Relaxed structures: TaN

In TaN, every N atom was replaced by P or As. Each began in the structure of TaN, and the atoms and the lattice relaxed within its symmetry.

TaN (P-6m2), relaxed in rev-vdW-DF2 (VASP):
{"group": "P-6m2", "cell": {"a": 2.94, "c": 2.891}, "sites": [["N", "1e", "2/3", "1/3", 0], ["Ta", "1b", 0, 0, 0.5]]}

TaP (P-6m2), relaxed in rev-vdW-DF2 (VASP):
{"group": "P-6m2", "cell": {"a": 3.307, "c": 3.336}, "sites": [["P", "1e", "2/3", "1/3", 0], ["Ta", "1b", 0, 0, 0.5]]}

TaAs (P-6m2), relaxed in PBEsol (our DFT code):
{"group": "P-6m2", "cell": {"a": 3.371, "c": 3.456}, "sites": [["As", "1e", "2/3", "1/3", 0], ["Ta", "1b", 0, 0, 0.5]]}

TaAs (P-6m2), relaxed in rev-vdW-DF2 (VASP):
{"group": "P-6m2", "cell": {"a": 3.399, "c": 3.484}, "sites": [["As", "1e", "2/3", "1/3", 0], ["Ta", "1b", 0, 0, 0.5]]}
